Relaxed structures: MnFeNi6

Biaxial strain was applied to MnFeNi6 in the (110) plane. Positive strain is tensile. The atoms and the rest of the lattice relaxed, so that the only stress is the imposed one.

MnFeNi6 (P4/mmm), +1.2% biaxial strain in the (110) plane, spin-polarized, relaxed in PBEsol (VASP):
{"group": "Cmmm", "cell": {"a": 4.911, "b": 5.007, "c": 7.09}, "sites": [["Fe", "2d", 0, 0, 0.5], ["Mn", "2a", 0, 0, 0], ["Ni", "2b", 0, 0.5, 0], ["Ni", "2c", 0, 0.5, 0.5], ["Ni", "8m", 0.25, 0.25, 0.2541]]}

MnFeNi6 (P4/mmm), +2.4% biaxial strain in the (110) plane, spin-polarized, relaxed in PBEsol (VASP):
{"group": "Cmmm", "cell": {"a": 4.879, "b": 5.067, "c": 7.174}, "sites": [["Fe", "2d", 0, 0, 0.5], ["Mn", "2a", 0, 0, 0], ["Ni", "2b", 0, 0.5, 0], ["Ni", "2c", 0, 0.5, 0.5], ["Ni", "8m", 0.25, 0.25, 0.2543]]}

MnFeNi6 (P4/mmm), +3.6% biaxial strain in the (110) plane, spin-polarized, relaxed in PBEsol (VASP):
{"group": "Cmmm", "cell": {"a": 4.851, "b": 5.126, "c": 7.258}, "sites": [["Fe", "2d", 0, 0, 0.5], ["Mn", "2a", 0, 0, 0], ["Ni", "2b", 0, 0.5, 0], ["Ni", "2c", 0, 0.5, 0.5], ["Ni", "8m", 0.25, 0.25, 0.2545]]}

MnFeNi6 (P4/mmm), +3.6% biaxial strain in the (110) plane, other dimensions held, spin-polarized, relaxed in PBEsol (VASP):
{"group": "Cmmm", "cell": {"a": 4.948, "b": 5.126, "c": 7.258}, "sites": [["Fe", "2d", 0, 0, 0.5], ["Mn", "2a", 0, 0, 0], ["Ni", "2b", 0, 0.5, 0], ["Ni", "2c", 0, 0.5, 0.5], ["Ni", "8m", 0.25, 0.25, 0.2549]]}
